Relaxed structures: In2Al2P3Sb

The P and Sb atoms of In2Al2P3Sb were arranged in different patterns on the sites that they share. All patterns used one cell of 16 atoms with 8 of these sites, and the atoms and the lattice relaxed.

In2Al2P3Sb (Cmm2), Cmm2 order, relaxed in rev-vdW-DF2 (CP2K):
{"group": "Cmm2", "cell": {"a": 8.282, "b": 8.374, "c": 5.914}, "sites": [["Al", "4e", 0, 0.2649, 0.0117], ["In", "4d", 0.24, 0.5, 0.4865], ["P", "2b", 0, 0.5, 0.7734], ["P", "4c", 0.25, 0.25, 0.2279], ["Sb", "2a", 0, 0, 0.7745]]}

In2Al2P3Sb (Amm2), Ima2 order, relaxed in rev-vdW-DF2 (CP2K):
{"group": "Amm2", "cell": {"a": 4.18, "b": 8.298, "c": 11.849}, "sites": [["Al", "2a", 0, 0, 0.2515], ["Al", "2a", 0, 0, 0.7354], ["In", "4e", 0.5, 0.2366, 0.5067], ["P", "2b", 0.5, 0, 0.3629], ["P", "4d", 0, 0.2492, 0.1357], ["Sb", "2b", 0.5, 0, 0.8653]]}
